Relaxed structures: MoSe2

In MoSe2, one Mo atom in 8 was replaced by Sb, W or Bi. All runs used one cell of 24 atoms, in which the atoms and the lattice relaxed.

Bi substituting for Mo in MoSe2 (P63/mmc), 1 in 8, relaxed in r2SCAN+D3(BJ) (VASP):
{"group": "P-6m2", "cell": {"a": 6.822, "c": 12.81}, "sites": [["Bi", "1b", 0, 0, 0.5], ["Mo", "1c", "1/3", "2/3", 0], ["Mo", "3j", 0.3335, 0.1667, 0], ["Mo", "3k", 0.5055, 0.0109, 0.5], ["Se", "2g", 0, 0, 0.1267], ["Se", "2h", "1/3", "2/3", 0.3769], ["Se", "6n", 0.0001, 0.5001, 0.1266], ["Se", "6n", 0.3619, 0.1809, 0.366]]}
